Relaxed structures: Li4SiO4

In Li4SiO4, one O atom in 16 (site 2 of 4) was replaced by N or F. All runs used one cell of 36 atoms, in which the atoms and the lattice relaxed.

N substituting for O (site 2 of 4) in Li4SiO4 (P-1), 1 in 16, spin-polarized, relaxed in PBE:
36
Lattice="-3.1857 4.7344 -0.0258 2.5544 -0.0503 -7.1696 -6.9204 -4.7208 -0.0238" pbc="T T T"
Li -4.196 -1.287 -7.18
Li -2.32 3.429 -7.165
O -2.274 -1.562 -6.884
O -0.404 3.09 -6.839
Li -5.439 -3.769 -5.809
O -5.281 -0.121 -5.849
O -0.213 -0.101 -5.807
Li -3.61 0.915 -5.845
Si -6.579 -1.082 -5.518
Si -1.535 -1.051 -5.512
O -7.596 -0.178 -4.564
O -2.571 -0.178 -4.555
O -6.001 -2.305 -4.54
N -4.106 2.429 -4.502
Li -5.683 1.061 -4.292
Li -0.594 1.15 -4.235
Li -4.295 -1.167 -4.018
Li -2.432 3.597 -3.912
Li -5.099 -3.626 -3.198
Li -3.249 1.093 -3.203
Li -6.925 -1.18 -2.962
Li -1.849 -1.154 -2.929
O -3.376 -2.481 -2.727
O -5.018 0.09 -2.673
O -1.527 2.283 -2.657
O 0.073 0.172 -2.625
Si -6.029 1.027 -1.747
Si -0.978 1.046 -1.687
Li -3.963 -1.007 -1.417
O -7.356 0.097 -1.435
O -2.284 0.072 -1.407
Li -2.108 3.744 -1.376
O -5.308 1.598 -0.399
O -7.178 -3.134 -0.348
Li -5.244 -3.439 -0.052
Li -3.387 1.265 -0.075

F substituting for O (site 2 of 4) in Li4SiO4 (P-1), 1 in 16, relaxed in PBE:
36
Lattice="-3.2101 4.7507 -0.0406 2.5613 -0.037 -7.2333 -6.9507 -4.7214 -0.019" pbc="T T T"
Li -2.314 3.443 -7.232
O -2.292 -1.567 -6.952
O -0.368 3.167 -6.933
Li -5.431 -3.732 -5.851
O -5.294 -0.063 -5.876
Li -3.615 0.921 -5.948
O -0.209 -0.127 -5.805
Si -6.6 -1.044 -5.577
Si -1.607 -0.944 -5.629
F -4.278 2.43 -4.668
O -6.022 -2.27 -4.597
O -2.594 -0.194 -4.561
O -7.597 -0.116 -4.603
Li -5.869 1.08 -4.313
Li -0.601 1.214 -4.277
Li -4.357 -1.145 -4.081
Li -2.328 3.675 -4.042
Li -5.127 -3.588 -3.187
Li -6.939 -1.171 -2.984
Li -3.214 0.995 -3.049
Li -1.935 -1.178 -2.889
O -3.42 -2.47 -2.701
O -5.034 0.149 -2.724
O 0.057 0.146 -2.686
O -1.53 2.28 -2.693
Si -6.056 1.05 -1.758
Si -0.964 1.042 -1.721
O -7.372 0.089 -1.454
Li -4.02 -1.007 -1.44
O -2.297 0.086 -1.432
Li -2.133 3.745 -1.446
O -7.199 -3.167 -0.364
O -5.321 1.587 -0.397
Li -5.275 -3.485 -0.063
Li -3.378 1.331 -0.063
Li -6.818 -1.263 -0.039
